Relaxed structures: Cd5S2Te3

In Cd5S2Te3, every Cd atom was replaced by Zn or Hg. Each began in the structure of Cd5S2Te3, and the atoms and the lattice relaxed within its symmetry.

Cd5S2Te3 (Imm2), relaxed in r2SCAN (our DFT code):
{"group": "Imm2", "cell": {"a": 4.443, "b": 22.348, "c": 6.223}, "sites": [["Cd", "2a", 0, 0, 0.9737], ["Cd", "4d", 0, 0.2095, 0.034], ["Cd", "4d", 0, 0.3902, 0.9754], ["S", "4d", 0, 0.294, 0.7519], ["Te", "2b", 0, 0.5, 0.7496], ["Te", "4d", 0, 0.1094, 0.7521]]}

Cd5S2Te3 (Imm2), relaxed in PBEsol (our DFT code):
{"group": "Imm2", "cell": {"a": 4.396, "b": 22.105, "c": 6.171}, "sites": [["Cd", "2b", 0, 0.5, 0.0258], ["Cd", "4d", 0, 0.1099, 0.0246], ["Cd", "4d", 0, 0.2906, 0.9661], ["S", "4d", 0, 0.206, 0.2484], ["Te", "2a", 0, 0, 0.25], ["Te", "4d", 0, 0.3907, 0.248]]}

Cd5S2Te3 (Imm2), relaxed in N12 (VASP):
{"group": "Imm2", "cell": {"a": 4.412, "b": 22.191, "c": 6.194}, "sites": [["Cd", "2b", 0, 0.5, 0.0232], ["Cd", "4d", 0, 0.11, 0.0235], ["Cd", "4d", 0, 0.2909, 0.9686], ["S", "4d", 0, 0.2059, 0.2485], ["Te", "2a", 0, 0, 0.2493], ["Te", "4d", 0, 0.3911, 0.2482]]}

Zn5S2Te3 (Imm2), relaxed in r2SCAN (our DFT code):
{"group": "Imm2", "cell": {"a": 4.127, "b": 20.73, "c": 5.768}, "sites": [["S", "4d", 0, 0.294, 0.7524], ["Te", "2b", 0, 0.5, 0.751], ["Te", "4d", 0, 0.109, 0.7514], ["Zn", "2a", 0, 0, 0.9781], ["Zn", "4d", 0, 0.2099, 0.0313], ["Zn", "4d", 0, 0.3887, 0.9753]]}

Zn5S2Te3 (Imm2), relaxed in PBEsol (our DFT code):
{"group": "Imm2", "cell": {"a": 4.094, "b": 20.576, "c": 5.727}, "sites": [["S", "4d", 0, 0.2062, 0.752], ["Te", "2a", 0, 0, 0.7515], ["Te", "4d", 0, 0.3909, 0.7516], ["Zn", "2b", 0, 0.5, 0.9774], ["Zn", "4d", 0, 0.1114, 0.9748], ["Zn", "4d", 0, 0.29, 0.0322]]}

Zn5S2Te3 (Imm2), relaxed in N12 (VASP):
{"group": "Imm2", "cell": {"a": 4.101, "b": 20.62, "c": 5.745}, "sites": [["S", "4d", 0, 0.2938, 0.7522], ["Te", "2b", 0, 0.5, 0.7519], ["Te", "4d", 0, 0.1088, 0.7514], ["Zn", "2a", 0, 0, 0.9792], ["Zn", "4d", 0, 0.2096, 0.0303], ["Zn", "4d", 0, 0.3884, 0.9755]]}

Hg5S2Te3 (Imm2), relaxed in PBEsol (our DFT code) (doubtful: two programs disagree under PBEsol):
{"group": "Imm2", "cell": {"a": 4.418, "b": 22.137, "c": 6.235}, "sites": [["Hg", "2b", 0, 0.5, 0.9691], ["Hg", "4d", 0, 0.1085, 0.9753], ["Hg", "4d", 0, 0.2922, 0.0375], ["S", "4d", 0, 0.2059, 0.7545], ["Te", "2a", 0, 0, 0.7455], ["Te", "4d", 0, 0.3909, 0.7504]]}

Hg5S2Te3 (Imm2), relaxed in N12 (VASP):
{"group": "Imm2", "cell": {"a": 4.457, "b": 22.332, "c": 6.277}, "sites": [["Hg", "2b", 0, 0.5, 0.9752], ["Hg", "4d", 0, 0.109, 0.9773], ["Hg", "4d", 0, 0.2927, 0.0322], ["S", "4d", 0, 0.2056, 0.7531], ["Te", "2a", 0, 0, 0.7486], ["Te", "4d", 0, 0.3917, 0.7505]]}

Hg5S2Te3 (Imm2), held on the lattice of Cd5S2Te3, relaxed in r2SCAN (our DFT code):
{"group": "Imm2", "cell": {"a": 4.443, "b": 22.349, "c": 6.224}, "sites": [["Hg", "2b", 0, 0.5, 0.0374], ["Hg", "4d", 0, 0.1075, 0.0257], ["Hg", "4d", 0, 0.2918, 0.9593], ["S", "4d", 0, 0.2059, 0.2438], ["Te", "2a", 0, 0, 0.257], ["Te", "4d", 0, 0.3902, 0.249]]}

Hg5S2Te3 (Imm2), held on the lattice of Cd5S2Te3, relaxed in PBEsol (our DFT code):
{"group": "Imm2", "cell": {"a": 4.396, "b": 22.105, "c": 6.171}, "sites": [["Hg", "2b", 0, 0.5, 0.034], ["Hg", "4d", 0, 0.1082, 0.0257], ["Hg", "4d", 0, 0.2919, 0.9609], ["S", "4d", 0, 0.206, 0.2448], ["Te", "2a", 0, 0, 0.2552], ["Te", "4d", 0, 0.3905, 0.249]]}

Hg5S2Te3 (Imm2), held on the lattice of Cd5S2Te3, relaxed in N12 (VASP):
{"group": "Imm2", "cell": {"a": 4.412, "b": 22.192, "c": 6.193}, "sites": [["Hg", "2b", 0, 0.5, 0.9692], ["Hg", "4d", 0, 0.1084, 0.9757], ["Hg", "4d", 0, 0.2923, 0.0362], ["S", "4d", 0, 0.2058, 0.7543], ["Te", "2a", 0, 0, 0.7465], ["Te", "4d", 0, 0.391, 0.7511]]}
